Relaxed structures: MoOCl4

In MoOCl4, one O atom in 4 was replaced by N, F or P. All runs used one cell of 24 atoms, in which the atoms and the lattice relaxed.

MoOCl4 (I4), relaxed in r2SCAN+rVV10:
{"group": "I4", "cell": {"a": 8.289, "c": 4.01}, "sites": [["Cl", "8c", 0.0727, 0.7369, 0.9056], ["Mo", "2a", 0, 0, 0.9994], ["O", "2a", 0, 0, 0.4204]]}

N substituting for O in MoOCl4 (I4), 1 in 4, spin-polarized, relaxed in r2SCAN+D3(BJ):
{"group": "P4", "cell": {"a": 8.28, "c": 8.08}, "sites": [["Cl", "4d", 0.0746, 0.2644, 0.0474], ["Cl", "4d", 0.0772, 0.2666, 0.5377], ["Cl", "4d", 0.2363, 0.5701, 0.301], ["Cl", "4d", 0.2366, 0.5709, 0.8002], ["Mo", "1a", 0, 0, 0.0038], ["Mo", "1a", 0, 0, 0.4939], ["Mo", "1b", 0.5, 0.5, 0.253], ["Mo", "1b", 0.5, 0.5, 0.7524], ["N", "1a", 0, 0, 0.2852], ["O", "1a", 0, 0, 0.794], ["O", "1b", 0.5, 0.5, 0.0445], ["O", "1b", 0.5, 0.5, 0.5438]]}

N substituting for O in MoOCl4 (I4), 1 in 4, spin-polarized, relaxed in rVV10:
{"group": "P4", "cell": {"a": 8.219, "c": 8.095}, "sites": [["Cl", "4d", 0.0777, 0.2699, 0.047], ["Cl", "4d", 0.0799, 0.272, 0.539], ["Cl", "4d", 0.2311, 0.5735, 0.7997], ["Cl", "4d", 0.2311, 0.5736, 0.3005], ["Mo", "1a", 0, 0, 0.0055], ["Mo", "1a", 0, 0, 0.4956], ["Mo", "1b", 0.5, 0.5, 0.2541], ["Mo", "1b", 0.5, 0.5, 0.7537], ["N", "1a", 0, 0, 0.2847], ["O", "1a", 0, 0, 0.7926], ["O", "1b", 0.5, 0.5, 0.0424], ["O", "1b", 0.5, 0.5, 0.5419]]}

N substituting for O in MoOCl4 (I4), 1 in 4, spin-polarized, relaxed in r2SCAN+rVV10:
{"group": "P4", "cell": {"a": 8.242, "c": 8.038}, "sites": [["Cl", "4d", 0.0757, 0.2656, 0.0475], ["Cl", "4d", 0.0782, 0.2678, 0.5385], ["Cl", "4d", 0.2352, 0.5718, 0.3006], ["Cl", "4d", 0.2354, 0.5723, 0.7999], ["Mo", "1a", 0, 0, 0.0042], ["Mo", "1a", 0, 0, 0.4953], ["Mo", "1b", 0.5, 0.5, 0.2531], ["Mo", "1b", 0.5, 0.5, 0.7527], ["N", "1a", 0, 0, 0.2852], ["O", "1a", 0, 0, 0.793], ["O", "1b", 0.5, 0.5, 0.0432], ["O", "1b", 0.5, 0.5, 0.5427]]}

F substituting for O in MoOCl4 (I4), 1 in 4, spin-polarized, relaxed in r2SCAN+D3(BJ):
{"group": "P4", "cell": {"a": 8.403, "c": 7.838}, "sites": [["Cl", "4d", 0.0712, 0.2618, 0.0461], ["Cl", "4d", 0.0717, 0.2623, 0.5365], ["Cl", "4d", 0.2391, 0.5704, 0.7945], ["Cl", "4d", 0.2399, 0.5729, 0.2948], ["F", "1a", 0, 0, 0.2905], ["Mo", "1a", 0, 0, 0.0214], ["Mo", "1a", 0, 0, 0.5529], ["Mo", "1b", 0.5, 0.5, 0.2512], ["Mo", "1b", 0.5, 0.5, 0.7515], ["O", "1a", 0, 0, 0.7899], ["O", "1b", 0.5, 0.5, 0.0351], ["O", "1b", 0.5, 0.5, 0.5355]]}

F substituting for O in MoOCl4 (I4), 1 in 4, spin-polarized, relaxed in rVV10:
{"group": "P4", "cell": {"a": 8.312, "c": 7.91}, "sites": [["Cl", "4d", 0.0747, 0.2679, 0.0445], ["Cl", "4d", 0.0749, 0.2681, 0.537], ["Cl", "4d", 0.2329, 0.5729, 0.7944], ["Cl", "4d", 0.2338, 0.5761, 0.2946], ["F", "1a", 0, 0, 0.2905], ["Mo", "1a", 0, 0, 0.024], ["Mo", "1a", 0, 0, 0.5546], ["Mo", "1b", 0.5, 0.5, 0.2521], ["Mo", "1b", 0.5, 0.5, 0.7525], ["O", "1a", 0, 0, 0.7902], ["O", "1b", 0.5, 0.5, 0.0345], ["O", "1b", 0.5, 0.5, 0.535]]}

F substituting for O in MoOCl4 (I4), 1 in 4, spin-polarized, relaxed in r2SCAN+rVV10:
{"group": "P4", "cell": {"a": 8.351, "c": 7.827}, "sites": [["Cl", "4d", 0.0725, 0.2633, 0.0462], ["Cl", "4d", 0.073, 0.2638, 0.5365], ["Cl", "4d", 0.2376, 0.5718, 0.7945], ["Cl", "4d", 0.2384, 0.5741, 0.2948], ["F", "1a", 0, 0, 0.2905], ["Mo", "1a", 0, 0, 0.0217], ["Mo", "1a", 0, 0, 0.5529], ["Mo", "1b", 0.5, 0.5, 0.2513], ["Mo", "1b", 0.5, 0.5, 0.7516], ["O", "1a", 0, 0, 0.7899], ["O", "1b", 0.5, 0.5, 0.0347], ["O", "1b", 0.5, 0.5, 0.5351]]}

P substituting for O in MoOCl4 (I4), 1 in 4, spin-polarized, relaxed in r2SCAN+D3(BJ):
{"group": "P4", "cell": {"a": 8.004, "c": 9.176}, "sites": [["Cl", "4d", 0.0763, 0.2751, 0.5593], ["Cl", "4d", 0.0765, 0.2711, 0.0278], ["Cl", "4d", 0.2312, 0.5767, 0.2981], ["Cl", "4d", 0.2325, 0.5748, 0.796], ["Mo", "1a", 0, 0, 0.5227], ["Mo", "1a", 0, 0, 0.9797], ["Mo", "1b", 0.5, 0.5, 0.244], ["Mo", "1b", 0.5, 0.5, 0.7385], ["O", "1a", 0, 0, 0.797], ["O", "1b", 0.5, 0.5, 0.0629], ["O", "1b", 0.5, 0.5, 0.5569], ["P", "1a", 0, 0, 0.2893]]}

P substituting for O in MoOCl4 (I4), 1 in 4, spin-polarized, relaxed in rVV10:
{"group": "P4", "cell": {"a": 7.975, "c": 9.089}, "sites": [["Cl", "4d", 0.0787, 0.2803, 0.5589], ["Cl", "4d", 0.0792, 0.2755, 0.029], ["Cl", "4d", 0.2266, 0.5783, 0.2985], ["Cl", "4d", 0.2281, 0.5764, 0.7971], ["Mo", "1a", 0, 0, 0.5251], ["Mo", "1a", 0, 0, 0.9811], ["Mo", "1b", 0.5, 0.5, 0.2446], ["Mo", "1b", 0.5, 0.5, 0.7396], ["O", "1a", 0, 0, 0.7931], ["O", "1b", 0.5, 0.5, 0.0588], ["O", "1b", 0.5, 0.5, 0.5533], ["P", "1a", 0, 0, 0.2865]]}

P substituting for O in MoOCl4 (I4), 1 in 4, spin-polarized, relaxed in r2SCAN+rVV10:
{"group": "P4", "cell": {"a": 7.999, "c": 9.019}, "sites": [["Cl", "4d", 0.0773, 0.2715, 0.0282], ["Cl", "4d", 0.0773, 0.2758, 0.5597], ["Cl", "4d", 0.2309, 0.578, 0.2985], ["Cl", "4d", 0.2322, 0.5754, 0.7967], ["Mo", "1a", 0, 0, 0.5247], ["Mo", "1a", 0, 0, 0.9804], ["Mo", "1b", 0.5, 0.5, 0.2445], ["Mo", "1b", 0.5, 0.5, 0.7392], ["O", "1a", 0, 0, 0.7937], ["O", "1b", 0.5, 0.5, 0.06], ["O", "1b", 0.5, 0.5, 0.5541], ["P", "1a", 0, 0, 0.287]]}
